Computed properties of ErCuO3 (R-3c)

This crystal was built from GdCuO3 (R-3c) by replacing Gd by Er.

Structure relaxed by PBEsol in our DFT code. Also run on that structure: the hybrid HSE06 (our DFT code). Relaxed separately: the machine-learned potential SevenNet-0.

Computing times, on virtual CPUs of a shared AMD EPYC server
Method | k-points | One run
PBEsol (our DFT code) | 7×7×7 | 1.9 min on 1 CPU
r2SCAN (VASP) | 7×7×7 | not given
OFR2 (VASP) | 7×7×7 | not given
r2SCAN+SOC (VASP) | 7×7×7 | not given
HSE06 (our DFT code) | 7×7×7 | 11 min on 12 CPUs
M06-SX (VASP) | 4×4×4 | not given
SevenNet-0 | n/a | under 1 s on 1 CPU
PBEsol+DMFT (w2dynamics) | 10×10×10 | not given
One run is the wall time to compute the 10-atom cell from scratch, at fixed geometry with those k-points, plus any analysis of its bands, orbitals and charges, which differs between methods. DMFT's k-points and times are for primitive cells, which can have fewer atoms, and one run covers its bands and all the iterations of its loop.

A machine-learned potential finds that this structure, once disturbed, distorts and gains at least 7 meV per atom. PBEsol: Without U the 4f levels lie too near the Fermi level. HSE06: An open 4f shell can settle in one of several states, which need not be the lowest. HSE06 tends to make a metal's bands too wide and its moments too large, so a GGA is often nearer to measurement. The density of states is a broadened average over interpolated bands, and can be 20% or more from the value at the Fermi level itself. Bulk ErCuO3 was computed with parallel spins. At its relaxed geometry under PBEsol, the lower of two antiparallel starts ends about 30 meV per magnetic atom lower, so the moment, gap and stability given are not the ground state's.

Property | PBEsol | HSE06 | SevenNet-0
Formation energy (eV/atom) | −1.932 | n/a | −2.003
Spin moment per atom (μB) | 0.60 | 0.64 | n/a
Volume per atom (Å³) | 10.40 | n/a | 10.79
Density of states at E_F (states/eV per atom) | 0.61 | 0.19 | n/a

It has no band gap in PBEsol, and the states at the Fermi level are mainly Er f and O p. It has none in HSE06 either. All-electron WC in the program FLEUR disagrees on the density of states at E_F, giving 3.41 states/eV per atom. Dynamical mean-field theory (PBEsol+DMFT in w2dynamics; U = 9.4 eV and J = 0.98 eV on Cu d; a static U of 8 eV on O p; no 4f states) describes the paramagnet at 600 K. Such results depend on U and J, and some true Mott insulators stay metals. The paramagnet is a Fermi liquid. It has a mass enhancement of 1.3 and no large unscreened d moment.

At 0 K, SevenNet-0 finds it unstable, with imaginary vibration at the zone centre (down to 123i cm⁻¹).

{"space_group": "R-3c (No. 167, hexagonal axes)", "abc_angstrom": [5.4, 5.4, 12.351], "angles": [90, 90, 120], "sites": [["O", "18e", 0, 0.4106, 0.25], ["Cu", "6b", 0, 0, 0], ["Er", "6a", 0, 0, 0.25]]}